Crystal record: NbMoCN (P-6m2)

This crystal was derived from NbMoN2 (P63/mmc; itself made from MoN by substitution) by making a 4 + 4 superlattice of N and C (0001) planes (on the ordered crystal's own axes).

How was it computed?
VASP relaxed the cell in r2SCAN, with PBE PAW potentials (C, N, Nb_sv, Mo_sv), a 520 eV cutoff, Gaussian smearing of 0.1 eV. A copy was also relaxed with PBEsol (VASP) and the machine-learned potential PET-OMat-S.

Computing times, on virtual CPUs of a shared AMD EPYC server
Method | k-points | One run
r2SCAN (VASP) | 12×12×1 | not given
r2SCAN (GPAW) | 12×12×1 | 22 min on 8 CPUs
PBEsol (VASP) | 12×12×1 | not given
TM (VASP) | 12×12×1 | not given
PET-OMat-S | n/a | under 1 s on 1 CPU
PBEsol+DMFT (w2dynamics) | 14×14×2 | not given
One run is the wall time to compute the 16-atom cell from scratch, at fixed geometry with those k-points, plus any analysis of its bands, orbitals and charges, which differs between methods. DMFT's k-points and times are for primitive cells, which can have fewer atoms, and one run covers its bands and all the iterations of its loop.

The formation energy's elemental references include diamond-cubic C. The density of states is a broadened average over interpolated bands, and can be 20% or more from the value at the Fermi level itself.

Where are the atoms?
data_NbMoCN
_symmetry_space_group_name_H-M 'P-6m2'
_symmetry_Int_Tables_number 187
_cell_length_a 2.949
_cell_length_b 2.949
_cell_length_c 22.858
_cell_angle_alpha 90
_cell_angle_beta 90
_cell_angle_gamma 120
loop_
_atom_site_label
_atom_site_fract_x
_atom_site_fract_y
_atom_site_fract_z
C1 0.3333 0.6667 0.1866
N1 0.3333 0.6667 0.315
C2 0.6667 0.3333 0.0652
N2 0.6667 0.3333 0.4385
Nb1 0 0 0.2508
Nb2 0 0 0
Nb3 0 0 0.5
Mo1 0 0 0.1254
Mo2 0 0 0.3757

What does the calculation predict?
Formation energy (eV/atom): r2SCAN gives −0.521, PBEsol gives −0.543, PET-OMat-S gives −0.459
Volume per atom (Å³): r2SCAN gives 10.76, PBEsol gives 10.53, PET-OMat-S gives 10.85
Bulk modulus (GPa): PET-OMat-S gives 318
Density of states within 0.4 eV of E_F (states/eV per atom): r2SCAN gives 0.49, PBEsol gives 0.51

It has no band gap in r2SCAN, and the states at the Fermi level are mainly Mo d and Nb d. Dynamical mean-field theory (PBEsol+DMFT in w2dynamics; U = 3.7 eV and J = 0.53 eV on Mo d; U = 3.1 eV and J = 0.48 eV on Nb d; a static U of 6 eV on N p) describes the paramagnet at 600 K. Such results depend on U and J, and some true Mott insulators stay metals. The paramagnet is a Fermi liquid. It has a mass enhancement of 1.1 and no large unscreened d moment.

What is known of its stability?
At 0 K, PET-OMat-S finds it unstable, with imaginary vibration in a supercell of 64 atoms (down to 148i cm⁻¹).